Relaxed structures: CdInAlO4

One point defect at a time was put into CdInAlO4: O vacancy (site 1 of 4); O vacancy (site 2 of 4). The perfect cell has 28 atoms. Its lattice was held, and the atoms relaxed.

CdInAlO4 (R3m), relaxed in PBE (VASP):
{"group": "R3m", "cell": {"a": 3.362, "c": 27.27}, "sites": [["Al", "3a", 0, 0, 0.2159], ["Cd", "3a", 0, 0, 0.7781], ["In", "3a", 0, 0, 0.9903], ["O", "3a", 0, 0, 0.1478], ["O", "3a", 0, 0, 0.2857], ["O", "3a", 0, 0, 0.6978], ["O", "3a", 0, 0, 0.8844]]}

A neutral O vacancy (site 1 of 4) in CdInAlO4 (R3m), 28-atom cell, relaxed in PBE (VASP):
{"group": "R3m", "cell": {"a": 6.723, "c": 27.27}, "sites": [["Al", "3a", 0, 0, 0.2155], ["Al", "9b", 0.1673, 0.3347, 0.5486], ["Cd", "3a", 0, 0, 0.7645], ["Cd", "9b", 0.1685, 0.3371, 0.1131], ["In", "3a", 0, 0, 0.9897], ["In", "9b", 0.0041, 0.502, 0.9914], ["O", "3a", 0, 0, 0.148], ["O", "3a", 0, 0, 0.2855], ["O", "3a", 0, 0, 0.8887], ["O", "9b", 0.001, 0.5005, 0.6982], ["O", "9b", 0.0083, 0.5042, 0.2872], ["O", "9b", 0.1677, 0.3353, 0.2176], ["O", "9b", 0.1751, 0.3502, 0.4806]]}

A neutral O vacancy (site 2 of 4) in CdInAlO4 (R3m), 28-atom cell, relaxed in PBE (VASP):
{"group": "R3m", "cell": {"a": 6.723, "c": 27.27}, "sites": [["Al", "3a", 0, 0, 0.7064], ["Al", "9b", 0.1705, 0.3409, 0.0509], ["Cd", "3a", 0, 0, 0.2783], ["Cd", "9b", 0.1727, 0.3455, 0.61], ["In", "3a", 0, 0, 0.4911], ["In", "9b", 0.0044, 0.5022, 0.49], ["O", "3a", 0, 0, 0.1975], ["O", "3a", 0, 0, 0.3855], ["O", "3a", 0, 0, 0.6412], ["O", "9b", 0.0006, 0.5003, 0.1973], ["O", "9b", 0.0014, 0.5007, 0.7854], ["O", "9b", 0.0016, 0.5008, 0.6506], ["O", "9b", 0.0227, 0.5114, 0.3873]]}
